Relaxed structures: Ga3AlAs3Sb

In Ga3AlAs3Sb, every As atom was replaced by N or P. Each began in the structure of Ga3AlAs3Sb, and the atoms and the lattice relaxed within its symmetry.

Ga3AlN3Sb (P3m1), unstable to distortion according to a learned potential, relaxed in PBEsol (VASP):
{"group": "P3m1", "cell": {"a": 3.155, "c": 13.702}, "sites": [["Al", "1b", "1/3", "2/3", 0.6073], ["Ga", "1b", "1/3", "2/3", 0.985], ["Ga", "1c", "2/3", "1/3", 0.1768], ["Ga", "1c", "2/3", "1/3", 0.795], ["N", "1b", "1/3", "2/3", 0.1267], ["N", "1b", "1/3", "2/3", 0.7465], ["N", "1c", "2/3", "1/3", 0.9367], ["Sb", "1c", "2/3", "1/3", 0.3741]]}

Ga3AlP3Sb (P3m1), held on the lattice of Ga3AlAs3Sb, relaxed in PBEsol (VASP):
{"group": "P3m1", "cell": {"a": 4.082, "c": 13.48}, "sites": [["Al", "1b", "1/3", "2/3", 0.5194], ["Ga", "1b", "1/3", "2/3", 0.994], ["Ga", "1c", "2/3", "1/3", 0.2313], ["Ga", "1c", "2/3", "1/3", 0.7572], ["P", "1b", "1/3", "2/3", 0.1752], ["P", "1b", "1/3", "2/3", 0.6994], ["P", "1c", "2/3", "1/3", 0.9376], ["Sb", "1c", "2/3", "1/3", 0.434]]}
